Relaxed structures: Mo4S3Se3Te2

In Mo4S3Se3Te2, every Mo atom was replaced by Nb, Sn or Pt. Each began in the structure of Mo4S3Se3Te2, and the atoms and the lattice relaxed within its symmetry.

Sn4S3Se3Te2 (P3m1), held on the lattice of Mo4S3Se3Te2, relaxed in PBE+D3(BJ) (GPAW):
{"group": "P3m1", "cell": {"a": 3.276, "c": 25.459}, "sites": [["S", "1a", 0, 0, 0.2112], ["S", "1c", "2/3", "1/3", 0.3015], ["S", "1c", "2/3", "1/3", 0.4328], ["Se", "1a", 0, 0, 0.0645], ["Se", "1a", 0, 0, 0.5251], ["Se", "1c", "2/3", "1/3", 0.7957], ["Sn", "1a", 0, 0, 0.3668], ["Sn", "1a", 0, 0, 0.8743], ["Sn", "1c", "2/3", "1/3", 0.1467], ["Sn", "1c", "2/3", "1/3", 0.6014], ["Te", "1a", 0, 0, 0.7034], ["Te", "1c", "2/3", "1/3", 0.9767]]}
